Relaxed structures: CdTe

In CdTe, one Cd atom in 12 was replaced by Mg or W. All runs used one cell of 24 atoms, in which the atoms and the lattice relaxed.

CdTe (P3121), relaxed in HSEsol (our DFT code):
{"group": "P3_121", "cell": {"a": 4.507, "c": 10.285}, "sites": [["Cd", "3b", 0, 0.5007, "1/6"], ["Te", "3a", 0, 0.5003, "2/3"]]}

CdTe (P3121), relaxed in HSE06 (our DFT code):
{"group": "P3_121", "cell": {"a": 4.565, "c": 10.423}, "sites": [["Cd", "3a", 0, 0.5004, "2/3"], ["Te", "3b", 0, 0.5001, "1/6"]]}

CdTe (P3121), relaxed in WC (SIESTA):
{"group": "P3_121", "cell": {"a": 4.506, "c": 10.442}, "sites": [["Cd", "3a", 0, 0.496, "2/3"], ["Te", "3b", 0, 0.4979, "1/6"]]}

Mg substituting for Cd in CdTe (P3121), 1 in 12, relaxed in PBEsol (our DFT code):
24
Lattice="9.0177 0 0 -4.5088 7.8199 0.0006 0 0.0008 10.2921" pbc="T T T"
Cd 1.132 1.96 0.005
Cd -1.124 5.874 0.006
Te 3.383 1.931 1.723
Te -1.13 1.959 1.72
Te -3.38 5.882 1.723
Te 1.135 5.854 1.72
Mg 2.247 0 3.431
Cd 6.755 0 3.431
Cd -0.008 3.91 3.449
Cd 4.501 3.91 3.413
Te 1.129 1.939 5.139
Te 5.643 1.967 5.142
Te -1.126 5.889 5.139
Te 3.379 5.861 5.142
Cd 3.385 1.947 6.856
Cd -1.116 1.951 6.865
Cd -3.377 5.861 6.857
Cd 1.125 5.856 6.865
Te 2.251 0.001 8.577
Te 6.759 0.001 8.577
Te -0.004 3.911 8.586
Te 4.504 3.91 8.568
Cd 5.633 1.965 10.289
Cd 3.392 5.87 10.289

Mg substituting for Cd in CdTe (P3121), 1 in 12, relaxed in r2SCAN (VASP):
24
Lattice="9.109 0 0 -4.5545 7.8805 0.0003 0 0.0004 10.4816" pbc="T T T"
Cd 1.138 1.969 0.006
Cd 5.678 1.964 0.002
Cd -1.138 5.908 0.007
Cd 3.428 5.913 0.002
Te 7.961 1.983 1.749
Te 3.41 1.935 1.765
Te -3.411 5.947 1.765
Te 1.147 5.898 1.75
Mg 2.278 0 3.494
Cd 6.834 0 3.494
Cd 0.001 3.939 3.517
Cd 4.555 3.941 3.471
Te 1.144 1.934 5.223
Te 5.702 1.982 5.238
Te -1.144 5.945 5.223
Te 3.407 5.898 5.239
Cd -1.127 1.968 6.986
Cd 3.416 1.973 6.981
Cd -3.416 5.911 6.982
Cd 1.124 5.917 6.986
Te 2.279 0 8.735
Te 6.832 0 8.735
Te 0.001 3.94 8.735
Te 4.555 3.941 8.735

Mg substituting for Cd in CdTe (P3121), 1 in 12, relaxed in HSEsol (our DFT code):
24
Lattice="8.9941 0 0 -4.497 7.7952 0.0003 0 0.0004 10.2956" pbc="T T T"
Cd 1.126 1.949 0.005
Cd -1.124 5.85 0.005
Te 3.372 1.928 1.726
Te 7.866 1.954 1.719
Te 1.13 5.84 1.719
Te -3.371 5.866 1.726
Mg 2.246 0 3.432
Cd 6.744 0 3.432
Cd -0.002 3.898 3.446
Cd 4.495 3.898 3.418
Te 1.126 1.93 5.138
Te 5.627 1.956 5.145
Te 3.369 5.842 5.145
Te -1.125 5.868 5.138
Cd -1.115 1.948 6.866
Cd 3.373 1.946 6.859
Cd -3.371 5.846 6.859
Cd 1.117 5.844 6.866
Te 2.247 0 8.58
Te 6.744 0 8.58
Te -0.001 3.898 8.587
Te 4.496 3.898 8.572
Cd 5.614 1.952 10.294
Cd 3.382 5.848 10.294

Mg substituting for Cd in CdTe (P3121), 1 in 12, relaxed in HSE06 (our DFT code):
24
Lattice="9.1159 0 0 -4.558 7.8913 0.0002 0 0.0002 10.4348" pbc="T T T"
Cd 1.141 1.971 0.007
Cd 5.686 1.97 0
Cd -1.141 5.919 0.007
Cd 3.428 5.919 0
Te 7.971 1.98 1.741
Te 1.145 5.911 1.743
Te 3.415 1.943 1.756
Te -3.415 5.95 1.756
Mg 2.28 0 3.478
Cd 6.839 0 3.478
Cd 0.001 3.945 3.494
Cd 4.558 3.947 3.462
Te 1.143 1.942 5.201
Te 5.703 1.98 5.214
Te -1.143 5.948 5.201
Te 3.413 5.911 5.215
Cd 3.417 1.973 6.949
Cd -3.417 5.921 6.95
Cd -1.13 1.972 6.956
Cd 1.128 5.921 6.957
Te 2.28 0 8.696
Te 6.837 0 8.696
Te 0 3.946 8.7
Te 4.558 3.946 8.691

Mg substituting for Cd in CdTe (P3121), 1 in 12, relaxed in WC (SIESTA):
24
Lattice="8.998 0 0 -4.499 7.8002 0.0001 0 0.0001 10.4529" pbc="T T T"
Cd 1.131 1.956 0.004
Cd -1.12 5.86 0.006
Te 3.379 1.925 1.747
Te -1.126 1.953 1.746
Te 1.133 5.836 1.748
Te -3.374 5.866 1.747
Mg 2.241 0 3.484
Cd 6.738 0 3.484
Cd -0.012 3.899 3.503
Cd 4.487 3.901 3.465
Te 1.125 1.934 5.222
Te 5.632 1.964 5.221
Te 3.373 5.847 5.223
Te -1.12 5.875 5.222
Cd -1.116 1.945 6.973
Cd 3.379 1.941 6.962
Cd -3.368 5.844 6.965
Cd 1.125 5.838 6.973
Te 2.247 0 8.711
Te 6.743 0 8.711
Te -0.005 3.9 8.719
Te 4.494 3.9 8.702
Cd 5.624 1.963 10.448
Cd 3.383 5.855 10.448

W substituting for Cd in CdTe (P3121), 1 in 12, spin-polarized, relaxed in PBEsol (our DFT code):
24
Lattice="8.6503 0 0 -4.3252 7.6596 0.2207 0 0.2915 10.3395" pbc="T T T"
Cd -0.844 6.086 0.253
Cd 5.45 1.519 0.554
Te -0.575 1.801 1.732
Te 5.447 5.63 1.914
Te 1.296 5.634 2.005
Te 2.94 1.533 2.066
W 0.98 0.097 3.446
Cd 6.509 0.097 3.446
Cd 3.739 3.842 3.528
Cd -0.587 4.012 3.586
Te -1.385 6.321 5.048
Te 5.621 2.22 5.108
Te 1.122 2.224 5.199
Te 3.75 6.053 5.382
Cd 1.124 6.335 6.56
Cd 3.481 1.768 6.861
Cd -0.883 2.087 7.125
Cd -2.769 5.388 7.369
Te -0.054 4.463 8.463
Te 1.933 0.243 8.616
Te 6.337 0.243 8.616
Te 4.271 3.682 8.99
Cd 1.557 2.758 10.084
Cd 3.442 6.059 10.328

W substituting for Cd in CdTe (P3121), 1 in 12, spin-polarized, relaxed in r2SCAN (VASP):
24
Lattice="8.802 0 0 -4.401 7.7718 0.1922 0 0.2518 10.5333" pbc="T T T"
Cd -0.914 6.096 0.202
Cd 5.525 1.597 0.472
Te -0.646 1.846 1.806
Te 5.53 5.722 1.897
Te 1.263 5.794 1.963
Te 3.018 1.601 2.087
W 1.034 0.084 3.511
Cd 6.618 0.084 3.511
Cd 4.014 3.856 3.56
Cd -0.387 4.084 3.654
Te -1.383 6.339 5.127
Te 5.664 2.145 5.251
Te 1.129 2.218 5.317
Te 3.755 6.094 5.408
Cd 1.124 6.343 6.743
Cd 3.487 1.844 7.013
Cd -0.939 2.097 7.214
Cd -2.888 5.512 7.432
Te -0.054 4.424 8.646
Te 2.028 0.21 8.778
Te 6.512 0.21 8.778
Te 4.347 3.767 9.102
Cd 1.513 2.68 10.315
Cd 3.462 6.094 10.534

W substituting for Cd in CdTe (P3121), 1 in 12, spin-polarized, relaxed in HSEsol (our DFT code):
24
Lattice="8.6352 0 0 -4.3176 7.6721 0.1817 0 0.2391 10.3491" pbc="T T T"
Cd -0.907 6.008 0.194
Cd 5.419 1.528 0.507
Te -0.617 1.851 1.747
Te 5.419 5.632 1.856
Te 1.241 5.743 1.935
Te 2.94 1.586 2.041
W 0.977 0.08 3.45
Cd 6.581 0.08 3.45
Cd 3.931 3.793 3.494
Cd -0.387 4.039 3.587
Te -1.378 6.245 5.04
Te 5.559 2.089 5.146
Te 1.101 2.199 5.225
Te 3.7 5.981 5.334
Cd 1.102 6.304 6.574
Cd 3.411 1.823 6.887
Cd -0.938 2.096 7.096
Cd -2.837 5.429 7.325
Te -0.023 4.396 8.473
Te 1.971 0.199 8.624
Te 6.394 0.199 8.624
Te 4.294 3.674 8.957
Cd 1.48 2.641 10.106
Cd 3.379 5.975 10.334

W substituting for Cd in CdTe (P3121), 1 in 12, spin-polarized, relaxed in HSE06 (our DFT code):
24
Lattice="8.7398 0 0 -4.3699 7.7749 0.1816 0 0.2384 10.5017" pbc="T T T"
Cd -0.932 6.083 0.187
Cd 5.487 1.575 0.495
Te -0.623 1.887 1.78
Te 5.469 5.728 1.881
Te 1.234 5.852 1.949
Te 2.975 1.613 2.076
W 0.977 0.079 3.501
Cd 6.689 0.079 3.501
Cd 4.031 3.83 3.539
Cd -0.339 4.104 3.643
Te -1.395 6.321 5.107
Te 5.604 2.082 5.234
Te 1.099 2.206 5.302
Te 3.747 6.047 5.403
Cd 1.118 6.359 6.688
Cd 3.438 1.851 6.996
Cd -0.964 2.122 7.194
Cd -2.877 5.51 7.411
Te -0.024 4.435 8.601
Te 2.005 0.199 8.751
Te 6.475 0.199 8.751
Te 4.346 3.737 9.083
Cd 1.493 2.663 10.273
Cd 3.406 6.051 10.491

W substituting for Cd in CdTe (P3121), 1 in 12, spin-polarized, relaxed in WC (SIESTA):
24
Lattice="8.6779 0 0 -4.3389 7.6217 0.2012 0 0.2623 10.3891" pbc="T T T"
Cd -0.831 6.161 0.26
Cd 5.477 1.57 0.536
Te -0.572 1.777 1.692
Te 5.485 5.537 1.929
Te 1.326 5.559 1.999
Te 2.978 1.483 2.064
W 0.967 0.087 3.463
Cd 6.512 0.087 3.463
Cd 3.665 3.818 3.571
Cd -0.674 3.978 3.556
Te 5.665 2.237 5.128
Te -1.361 6.313 5.063
Te 1.146 2.259 5.198
Te 3.767 6.019 5.435
Cd 1.138 6.227 6.592
Cd 3.508 1.636 6.868
Cd -0.846 2.021 7.158
Cd -2.74 5.284 7.361
Te -0.08 4.432 8.521
Te 1.862 0.219 8.658
Te 6.323 0.219 8.658
Te 4.259 3.627 8.995
Cd 1.599 2.775 10.156
Cd 3.493 6.037 10.358
